Relaxed structures: PdSe2

In PdSe2, every Se atom was replaced by S or Te. Each began in the structure of PdSe2, and the atoms and the lattice relaxed within its symmetry.

PdTe2 (Pa-3), relaxed in PBE (GPAW):
{"group": "Pa-3", "cell": {"a": 6.673}, "sites": [["Pd", "4b", 0, 0, 0.5], ["Te", "8c", 0.1285, 0.1285, 0.1285]]}
